Relaxed structures: Cu2ClBr

In Cu2ClBr, every Cu atom was replaced by Li, Ag or Au. Each began in the structure of Cu2ClBr, and the atoms and the lattice relaxed within its symmetry.

Cu2ClBr (P3m1), relaxed in PBEsol (GPAW):
{"group": "P3m1", "cell": {"a": 3.843, "c": 6.367}, "sites": [["Br", "1c", "2/3", "1/3", 0.0071], ["Cl", "1a", 0, 0, 0.4982], ["Cu", "1a", 0, 0, 0.8547], ["Cu", "1c", "2/3", "1/3", 0.39]]}

Li2ClBr (P3m1), relaxed in PBEsol (GPAW):
{"group": "P3m1", "cell": {"a": 4.033, "c": 6.429}, "sites": [["Br", "1c", "2/3", "1/3", 0.9986], ["Cl", "1a", 0, 0, 0.4945], ["Li", "1a", 0, 0, 0.8614], ["Li", "1c", "2/3", "1/3", 0.3955]]}

Ag2ClBr (P3m1), relaxed in PBEsol (GPAW):
{"group": "P3m1", "cell": {"a": 4.274, "c": 6.888}, "sites": [["Ag", "1a", 0, 0, 0.8634], ["Ag", "1c", "2/3", "1/3", 0.3911], ["Br", "1c", "2/3", "1/3", 0.0024], ["Cl", "1a", 0, 0, 0.4931]]}

Au2ClBr (P3m1), unstable to distortion according to a learned potential, relaxed in PBEsol (GPAW) (doubtful):
{"group": "P3m1", "cell": {"a": 3.784, "c": 8.025}, "sites": [["Au", "1a", 0, 0, 0.8301], ["Au", "1c", "2/3", "1/3", 0.3448], ["Br", "1c", "2/3", "1/3", 0.0378], ["Cl", "1a", 0, 0, 0.5373]]}
